Trigonal Zn2SnGeO6 from first principles

The starting structure is that of ZnSnO3 (R-3), with 1/2 of the Sn replaced by Ge in one ordered arrangement.

Method
Our DFT code relaxed the cell in PBE, with our DFT code's soft PAW datasets, plane waves to 420 eV, Gaussian smearing of 0.1 eV. That geometry also served for the hybrid HSE06 (our DFT code) and PBEsol+U (VASP; U = 7.5 eV on Zn d). A copy was also relaxed with the machine-learned potential SevenNet-0.

Computing times, on virtual CPUs of a shared Intel Xeon (Granite Rapids) server
Method | k-points | One run
PBE (our DFT code) | 7×7×7 | 2.8 min on 1 CPU
PBEsol+U (VASP) | 7×7×7 | not given
r2SCAN (our DFT code) | 7×7×7 | 2.2 min on 1 CPU
HSE06 (our DFT code) | 4×4×4 | 5.8 min on 1 CPU
SevenNet-0 | n/a | under 1 s on 1 CPU
One run is the wall time to compute the 10-atom cell from scratch, at fixed geometry with those k-points, plus any analysis of its bands, orbitals and charges, which differs between methods.

In PBE, the valence edge lies off the points of symmetry and was only roughly located, which at times puts the hole mass 10% or more off.

Structure
Trigonal, R3 (No. 146, hexagonal axes), with a = 5.221 Å, c = 14.110 Å
O 9b (0.2919, 0.0031, 0.2457), 9b (0.3327, 0.3002, 0.0882)
Zn 3a (0, 0, 0.6293), 3a (0, 0, 0.3671)
Ge 3a (0, 0, 0.1542)
Sn 3a (0, 0, 0.8480)

Zn has 6 O at 2.00 to 2.43 Å; Sn has 6 O at 2.06 to 2.12 Å; Ge has 6 O at 1.90 to 1.99 Å.

Properties
Band gap (eV): PBE gives 1.63, HSE06 gives 3.38, PBEsol+U gives 1.86
Formation energy (eV/atom): PBE gives −1.491, SevenNet-0 gives −1.560
Volume per atom (Å³): PBE gives 11.10, SevenNet-0 gives 11.13
Bulk modulus (GPa): SevenNet-0 gives 146
Harmonic-mean electron mass (m_e): PBE gives 0.194
Harmonic-mean hole mass (m_e): PBE gives 2.45

In PBE the gap is indirect; the valence edge is mainly O p; the conduction edge is mainly Zn s and O s.

Stability
At 0 K, SevenNet-0 finds no imaginary vibration in a supercell of 80 atoms.